Computed properties of Y2TaNbSi2 (P-4m2)

The starting structure is a calculated one from the Open Quantum Materials Database.

How was it computed?
Structure relaxed by r2SCAN in our DFT code. Relaxed separately: PBEsol (our DFT code).

Computing times, on virtual CPUs of a shared AMD EPYC server
Method | k-points | One run
r2SCAN (our DFT code) | 9×9×5 | 36 s on 1 CPU
PBEsol (our DFT code) | 9×9×5 | 27 s on 1 CPU
r2SCAN+D3(BJ)-ATM (our DFT code) | 9×9×5 | 34 s on 1 CPU
OFR2 (VASP) | 9×9×5 | not given
HSE06 (our DFT code) | 7×7×4 | 81 s on 2 CPUs
PBEsol+DMFT (w2dynamics) | 10×10×6 | not given
One run is the wall time to compute the 6-atom cell from scratch, at fixed geometry with those k-points, plus any analysis of its bands, orbitals and charges, which differs between methods. DMFT's k-points and times are for primitive cells, which can have fewer atoms, and one run covers its bands and all the iterations of its loop.

The plasma energy is the unscreened one, from the bands' slopes on the Fermi surface, which was sampled on a fine grid of its own, and not on the k-mesh. It is not the plasmon's energy, which is shifted by transitions between bands. Among metals that have been measured, Drude fits to optical data mostly come within 10% of such values for simple and noble metals. They are up to about 40% lower for transition metals and their compounds, and lower still for strongly correlated ones. The mean over directions is a root mean square. Spin-orbit coupling can matter with Ta: in tests on metals with 5d elements, it lowered the plasma energy by 5% typically and 17% at most. The product ρλ of resistivity and mean free path follows from the Fermi surface alone, which was sampled on a fine grid of its own, and not on the k-mesh. It assumes one mean free path λ for all electrons, and gives neither ρ nor λ by itself. The smaller it is, the less resistivity a thin film's or wire's surfaces add. As a guide to real films it is rough: among metals that have been measured, fits to resistivity against thickness match it for some, and are larger for most, at times tenfold. The mean over directions is a harmonic one. Spin-orbit coupling can matter with Ta: in tests on W and Pt, it raised ρλ by 10 to 25%.

Where are the atoms?
The crystal is tetragonal (P-4m2). Its primitive cell in extended XYZ format, in Å:
6
Lattice="4.0102 0 0 0 4.0102 0 0 0 7.7401" pbc="T T T"
Si 0 2.005 5.895
Si 2.005 0 1.845
Y 0 2.005 2.717
Y 2.005 0 5.023
Nb 2.005 2.005 0
Ta 0 0 0

What does the calculation predict?
Formation energy (eV/atom): r2SCAN gives −0.683, PBEsol gives −0.666
Volume per atom (Å³): r2SCAN gives 20.75, PBEsol gives 20.15
Drude plasma energy (mean over directions), in eV: r2SCAN gives 3.12, PBEsol gives 3.27
Resistivity times mean free path, ρλ (mean over directions), in 10⁻¹⁶ Ω m²: r2SCAN gives 14.4, PBEsol gives 13.7

It has no band gap in r2SCAN. It has none in HSE06 either. Dynamical mean-field theory (PBEsol+DMFT in w2dynamics; U = 3 eV and J = 0.48 eV on Nb d) describes the paramagnet at 600 K. Such results depend on U and J. The paramagnet is a Fermi liquid. It has a mass enhancement of 1.0 and no large unscreened d moment.

What is known of its stability?
At 0 K, PBEsol finds almost no stiffness against one strain.